Relaxed structures: MgO

Films of MgO with (110) faces were cut to different thicknesses. Each has the bulk's composition, and bare surfaces. The in-plane lattice was held at the bulk's, and all atoms relaxed.

The (110) surface of MgO (F-43m), 6.5 Å film, relaxed in r2SCAN (VASP):
8
Lattice="4.5579 0 0 0 3.2229 0 0 0 17.8867" pbc="T T F"
O 3.339 0 6.575
Mg 2.4 1.611 6.684
Mg 4.544 0 8.098
O 1.113 1.611 8.138
O 3.392 0 9.748
Mg 2.265 1.611 9.789
Mg 0.121 0 11.202
O 1.06 1.611 11.312

The (110) surface of MgO (F-43m), 11.4 Å film, relaxed in r2SCAN (VASP):
14
Lattice="4.5579 0 0 0 3.2229 0 0 0 22.7733" pbc="T T F"
O 3.348 0 6.603
Mg 2.408 1.611 6.705
Mg 4.55 0 8.133
O 1.119 1.611 8.159
O 3.411 0 9.772
Mg 2.269 1.611 9.781
Mg 4.545 0 11.387
O 1.128 1.611 11.387
O 3.411 0 13.001
Mg 2.269 1.611 12.992
Mg 4.55 0 14.64
O 1.119 1.611 14.614
Mg 2.408 1.611 16.069
O 3.348 0 16.17

The (110) surface of MgO (F-43m), 11.4 Å film, relaxed in PBE (VASP):
14
Lattice="4.6074 0 0 0 3.258 0 0 0 22.7733" pbc="T T F"
O 3.384 0 6.547
Mg 2.443 1.629 6.663
Mg 4.599 0 8.095
O 1.129 1.629 8.121
O 3.446 0 9.754
Mg 2.292 1.629 9.764
Mg 4.593 0 11.387
O 1.138 1.629 11.387
O 3.446 0 13.019
Mg 2.292 1.629 13.009
Mg 4.599 0 14.678
O 1.129 1.629 14.652
Mg 2.443 1.629 16.11
O 3.384 0 16.226

The (110) surface of MgO (F-43m), 16.3 Å film, relaxed in r2SCAN (VASP):
20
Lattice="4.5579 0 0 0 3.2229 0 0 0 27.66" pbc="T T F"
O 3.351 0 6.625
Mg 2.412 1.611 6.728
Mg 4.553 0 8.156
O 1.122 1.611 8.183
O 3.414 0 9.795
Mg 2.272 1.611 9.807
Mg 4.549 0 11.408
O 1.132 1.611 11.413
O 3.411 0 13.023
Mg 2.271 1.611 13.025
Mg 4.55 0 14.635
O 1.132 1.611 14.637
O 3.411 0 16.247
Mg 2.27 1.611 16.252
Mg 4.551 0 17.853
O 1.135 1.611 17.865
O 3.401 0 19.477
Mg 2.274 1.611 19.504
Mg 0.133 0 20.932
O 1.072 1.611 21.035

The (110) surface of MgO (F-43m), 16.3 Å film, relaxed in PBE (VASP):
20
Lattice="4.6074 0 0 0 3.258 0 0 0 27.66" pbc="T T F"
O 3.387 0 6.547
Mg 2.447 1.629 6.663
Mg 4.603 0 8.094
O 1.133 1.629 8.121
O 3.45 0 9.752
Mg 2.295 1.629 9.764
Mg 4.598 0 11.382
O 1.143 1.629 11.388
O 3.447 0 13.014
Mg 2.295 1.629 13.017
Mg 4.599 0 14.643
O 1.143 1.629 14.646
O 3.446 0 16.272
Mg 2.294 1.629 16.278
Mg 4.599 0 17.896
O 1.146 1.629 17.908
O 3.436 0 19.539
Mg 2.299 1.629 19.566
Mg 0.143 0 20.997
O 1.084 1.629 21.113

The (110) surface of MgO (F-43m), 21.2 Å film, relaxed in r2SCAN (VASP):
26
Lattice="4.5579 0 0 0 3.2229 0 0 0 32.5467" pbc="T T F"
O 3.353 0 6.649
Mg 2.413 1.611 6.752
Mg 4.555 0 8.18
O 1.124 1.611 8.207
O 3.416 0 9.819
Mg 2.273 1.611 9.831
Mg 4.551 0 11.432
O 1.133 1.611 11.437
O 3.413 0 13.047
Mg 2.273 1.611 13.049
Mg 4.552 0 14.66
O 1.134 1.611 14.661
O 3.413 0 16.273
Mg 2.273 1.611 16.273
Mg 4.552 0 17.886
O 1.134 1.611 17.886
O 3.413 0 19.499
Mg 2.273 1.611 19.498
Mg 4.551 0 21.114
O 1.133 1.611 21.11
O 3.416 0 22.728
Mg 2.273 1.611 22.716
O 1.124 1.611 24.34
Mg 4.555 0 24.367
Mg 2.413 1.611 25.795
O 3.353 0 25.897

The (110) surface of MgO (F-43m), 21.2 Å film, relaxed in PBE (VASP):
26
Lattice="4.6074 0 0 0 3.258 0 0 0 32.5467" pbc="T T F"
O 3.39 0 6.545
Mg 2.449 1.629 6.663
Mg 4.605 0 8.093
O 1.135 1.629 8.12
O 3.452 0 9.751
Mg 2.297 1.629 9.763
Mg 4.599 0 11.381
O 1.144 1.629 11.386
O 3.449 0 13.013
Mg 2.297 1.629 13.015
Mg 4.6 0 14.643
O 1.145 1.629 14.644
O 3.449 0 16.273
Mg 2.297 1.629 16.273
Mg 4.6 0 17.903
O 1.145 1.629 17.903
O 3.449 0 19.533
Mg 2.297 1.629 19.532
Mg 4.599 0 21.165
O 1.144 1.629 21.161
O 3.452 0 22.796
Mg 2.297 1.629 22.783
O 1.135 1.629 24.426
Mg 4.605 0 24.454
Mg 2.449 1.629 25.884
O 3.39 0 26.001
